Relaxed structures: Ga2PSb

One point defect at a time was put into Ga2PSb: Ga-on-P antisite; Sb-on-P antisite. The perfect cell has 36 atoms. Its lattice was held, and the atoms relaxed.

A neutral Ga-on-P antisite in Ga2PSb (P3m1), 36-atom cell, relaxed in PBE (VASP):
{"group": "R3m", "cell": {"a": 12.397, "c": 20.5}, "sites": [["Ga", "3a", 0, 0, 0.1061], ["Ga", "3a", 0, 0, 0.4394], ["Ga", "3a", 0, 0, 0.7744], ["Ga", "3a", 0, 0, 0.9878], ["Ga", "9b", 0.1085, 0.5543, 0.9573], ["Ga", "9b", 0.1104, 0.5552, 0.624], ["Ga", "9b", 0.1109, 0.5555, 0.29], ["Ga", "18c", 0.0001, 0.3326, 0.1051], ["P", "3a", 0, 0, 0.3231], ["P", "3a", 0, 0, 0.6576], ["P", "18c", 0.0008, 0.3321, 0.3228], ["Sb", "9b", 0.1077, 0.5538, 0.4918], ["Sb", "9b", 0.1107, 0.5553, 0.1582], ["Sb", "9b", 0.1109, 0.2219, 0.16]]}

A neutral Sb-on-P antisite in Ga2PSb (P3m1), 36-atom cell, relaxed in PBE (VASP):
{"group": "R3m", "cell": {"a": 12.397, "c": 20.5}, "sites": [["Ga", "3a", 0, 0, 0.118], ["Ga", "3a", 0, 0, 0.4403], ["Ga", "3a", 0, 0, 0.7754], ["Ga", "9b", 0.0942, 0.5471, 0.6192], ["Ga", "9b", 0.1097, 0.5548, 0.957], ["Ga", "9b", 0.1109, 0.2217, 0.622], ["Ga", "18c", 0.0013, 0.3335, 0.1064], ["P", "3a", 0, 0, 0.3235], ["P", "3a", 0, 0, 0.658], ["P", "18c", 0.0007, 0.3364, 0.9902], ["Sb", "3a", 0, 0, 0.9904], ["Sb", "9b", 0.1074, 0.5537, 0.8269], ["Sb", "9b", 0.1081, 0.554, 0.4892], ["Sb", "9b", 0.1109, 0.5554, 0.1575]]}
